Relaxed structures: MgAu2Al

In MgAu2Al, every Au atom was replaced by Ni, Rh or Pt. Each began in the structure of MgAu2Al, and the atoms and the lattice relaxed within its symmetry.

MgAu2Al (P4/mmm), relaxed in PBEsol (VASP):
{"group": "P4/mmm", "cell": {"a": 4.445, "c": 3.331}, "sites": [["Al", "1c", 0.5, 0.5, 0], ["Au", "2e", 0, 0.5, 0.5], ["Mg", "1a", 0, 0, 0]]}

MgAu2Al (P4/mmm), relaxed in BEEF-vdW (VASP):
{"group": "P4/mmm", "cell": {"a": 4.547, "c": 3.385}, "sites": [["Al", "1c", 0.5, 0.5, 0], ["Au", "2e", 0, 0.5, 0.5], ["Mg", "1a", 0, 0, 0]]}

MgAu2Al (P4/mmm), relaxed in LDA (GPAW):
{"group": "P4/mmm", "cell": {"a": 4.415, "c": 3.297}, "sites": [["Al", "1c", 0.5, 0.5, 0], ["Au", "2e", 0, 0.5, 0.5], ["Mg", "1a", 0, 0, 0]]}

MgNi2Al (P4/mmm), relaxed in r2SCAN (VASP):
{"group": "P4/mmm", "cell": {"a": 4.173, "c": 2.874}, "sites": [["Al", "1c", 0.5, 0.5, 0], ["Mg", "1a", 0, 0, 0], ["Ni", "2e", 0, 0.5, 0.5]]}

MgNi2Al (P4/mmm), relaxed in PBEsol (VASP):
{"group": "P4/mmm", "cell": {"a": 4.166, "c": 2.886}, "sites": [["Al", "1c", 0.5, 0.5, 0], ["Mg", "1a", 0, 0, 0], ["Ni", "2e", 0, 0.5, 0.5]]}

MgNi2Al (P4/mmm), relaxed in BEEF-vdW (VASP):
{"group": "P4/mmm", "cell": {"a": 4.215, "c": 2.95}, "sites": [["Al", "1c", 0.5, 0.5, 0], ["Mg", "1a", 0, 0, 0], ["Ni", "2e", 0, 0.5, 0.5]]}

MgNi2Al (P4/mmm), relaxed in LDA (GPAW):
{"group": "P4/mmm", "cell": {"a": 4.122, "c": 2.841}, "sites": [["Al", "1c", 0.5, 0.5, 0], ["Mg", "1a", 0, 0, 0], ["Ni", "2e", 0, 0.5, 0.5]]}

MgRh2Al (P4/mmm), relaxed in r2SCAN (VASP):
{"group": "P4/mmm", "cell": {"a": 4.275, "c": 3.016}, "sites": [["Al", "1c", 0.5, 0.5, 0], ["Mg", "1a", 0, 0, 0], ["Rh", "2e", 0, 0.5, 0.5]]}

MgRh2Al (P4/mmm), relaxed in PBEsol (VASP):
{"group": "P4/mmm", "cell": {"a": 4.267, "c": 3.012}, "sites": [["Al", "1c", 0.5, 0.5, 0], ["Mg", "1a", 0, 0, 0], ["Rh", "2e", 0, 0.5, 0.5]]}

MgRh2Al (P4/mmm), relaxed in BEEF-vdW (VASP):
{"group": "P4/mmm", "cell": {"a": 4.33, "c": 3.058}, "sites": [["Al", "1c", 0.5, 0.5, 0], ["Mg", "1a", 0, 0, 0], ["Rh", "2e", 0, 0.5, 0.5]]}

MgRh2Al (P4/mmm), relaxed in LDA (GPAW):
{"group": "P4/mmm", "cell": {"a": 4.236, "c": 2.992}, "sites": [["Al", "1c", 0.5, 0.5, 0], ["Mg", "1a", 0, 0, 0], ["Rh", "2e", 0, 0.5, 0.5]]}

MgPt2Al (P4/mmm), relaxed in r2SCAN (VASP):
{"group": "P4/mmm", "cell": {"a": 4.089, "c": 3.528}, "sites": [["Al", "1c", 0.5, 0.5, 0], ["Mg", "1a", 0, 0, 0], ["Pt", "2e", 0, 0.5, 0.5]]}

MgPt2Al (P4/mmm), relaxed in PBEsol (VASP):
{"group": "P4/mmm", "cell": {"a": 4.07, "c": 3.539}, "sites": [["Al", "1c", 0.5, 0.5, 0], ["Mg", "1a", 0, 0, 0], ["Pt", "2e", 0, 0.5, 0.5]]}

MgPt2Al (P4/mmm), relaxed in BEEF-vdW (VASP):
{"group": "P4/mmm", "cell": {"a": 4.158, "c": 3.549}, "sites": [["Al", "1c", 0.5, 0.5, 0], ["Mg", "1a", 0, 0, 0], ["Pt", "2e", 0, 0.5, 0.5]]}

MgPt2Al (P4/mmm), relaxed in LDA (GPAW):
{"group": "P4/mmm", "cell": {"a": 4.038, "c": 3.513}, "sites": [["Al", "1c", 0.5, 0.5, 0], ["Mg", "1a", 0, 0, 0], ["Pt", "2e", 0, 0.5, 0.5]]}

MgPt2Al (P4/mmm), held on the lattice of MgAu2Al, relaxed in r2SCAN (VASP):
{"group": "P4/mmm", "cell": {"a": 4.455, "c": 3.343}, "sites": [["Al", "1c", 0.5, 0.5, 0], ["Mg", "1a", 0, 0, 0], ["Pt", "2e", 0, 0.5, 0.5]]}

MgPt2Al (P4/mmm), held on the lattice of MgAu2Al, relaxed in PBEsol (VASP):
{"group": "P4/mmm", "cell": {"a": 4.445, "c": 3.331}, "sites": [["Al", "1c", 0.5, 0.5, 0], ["Mg", "1a", 0, 0, 0], ["Pt", "2e", 0, 0.5, 0.5]]}

MgPt2Al (P4/mmm), held on the lattice of MgAu2Al, relaxed in BEEF-vdW (VASP):
{"group": "P4/mmm", "cell": {"a": 4.547, "c": 3.386}, "sites": [["Al", "1c", 0.5, 0.5, 0], ["Mg", "1a", 0, 0, 0], ["Pt", "2e", 0, 0.5, 0.5]]}

MgPt2Al (P4/mmm), held on the lattice of MgAu2Al, relaxed in LDA (GPAW):
{"group": "P4/mmm", "cell": {"a": 4.415, "c": 3.297}, "sites": [["Al", "1c", 0.5, 0.5, 0], ["Mg", "1a", 0, 0, 0], ["Pt", "2e", 0, 0.5, 0.5]]}
